Relaxed structures: WO2

Hydrostatic pressure was applied to WO2. The atoms and the lattice relaxed at each pressure.

WO2 (Fm-3m), relaxed in LDA (GPAW):
{"group": "Fm-3m", "cell": {"a": 4.839}, "sites": [["O", "8c", 0.25, 0.25, 0.25], ["W", "4a", 0, 0, 0]]}

WO2 (Fm-3m), relaxed in mBEEF (VASP):
{"group": "Fm-3m", "cell": {"a": 4.897}, "sites": [["O", "8c", 0.25, 0.25, 0.25], ["W", "4a", 0, 0, 0]]}

WO2 (Fm-3m), at 5 GPa, relaxed in r2SCAN (VASP):
{"group": "Fm-3m", "cell": {"a": 4.894}, "sites": [["O", "8c", 0.25, 0.25, 0.25], ["W", "4a", 0, 0, 0]]}

WO2 (Fm-3m), at 5 GPa, relaxed in PBEsol (VASP):
{"group": "Fm-3m", "cell": {"a": 4.871}, "sites": [["O", "8c", 0.25, 0.25, 0.25], ["W", "4a", 0, 0, 0]]}

WO2 (Fm-3m), at 5 GPa, relaxed in LDA (GPAW):
{"group": "Fm-3m", "cell": {"a": 4.817}, "sites": [["O", "8c", 0.25, 0.25, 0.25], ["W", "4a", 0, 0, 0]]}

WO2 (Fm-3m), at 5 GPa, relaxed in mBEEF (VASP):
{"group": "Fm-3m", "cell": {"a": 4.872}, "sites": [["O", "8c", 0.25, 0.25, 0.25], ["W", "4a", 0, 0, 0]]}

WO2 (Fm-3m), at 10 GPa, relaxed in r2SCAN (VASP):
{"group": "Fm-3m", "cell": {"a": 4.871}, "sites": [["O", "8c", 0.25, 0.25, 0.25], ["W", "4a", 0, 0, 0]]}

WO2 (Fm-3m), at 10 GPa, relaxed in PBEsol (VASP):
{"group": "Fm-3m", "cell": {"a": 4.848}, "sites": [["O", "8c", 0.25, 0.25, 0.25], ["W", "4a", 0, 0, 0]]}

WO2 (Fm-3m), at 10 GPa, relaxed in LDA (GPAW):
{"group": "Fm-3m", "cell": {"a": 4.796}, "sites": [["O", "8c", 0.25, 0.25, 0.25], ["W", "4a", 0, 0, 0]]}

WO2 (Fm-3m), at 10 GPa, relaxed in mBEEF (VASP):
{"group": "Fm-3m", "cell": {"a": 4.849}, "sites": [["O", "8c", 0.25, 0.25, 0.25], ["W", "4a", 0, 0, 0]]}

WO2 (Fm-3m), at 15 GPa, relaxed in r2SCAN (VASP):
{"group": "Fm-3m", "cell": {"a": 4.85}, "sites": [["O", "8c", 0.25, 0.25, 0.25], ["W", "4a", 0, 0, 0]]}

WO2 (Fm-3m), at 15 GPa, relaxed in PBEsol (VASP):
{"group": "Fm-3m", "cell": {"a": 4.827}, "sites": [["O", "8c", 0.25, 0.25, 0.25], ["W", "4a", 0, 0, 0]]}

WO2 (Fm-3m), at 15 GPa, relaxed in LDA (GPAW):
{"group": "Fm-3m", "cell": {"a": 4.776}, "sites": [["O", "8c", 0.25, 0.25, 0.25], ["W", "4a", 0, 0, 0]]}

WO2 (Fm-3m), at 15 GPa, relaxed in mBEEF (VASP):
{"group": "Fm-3m", "cell": {"a": 4.828}, "sites": [["O", "8c", 0.25, 0.25, 0.25], ["W", "4a", 0, 0, 0]]}
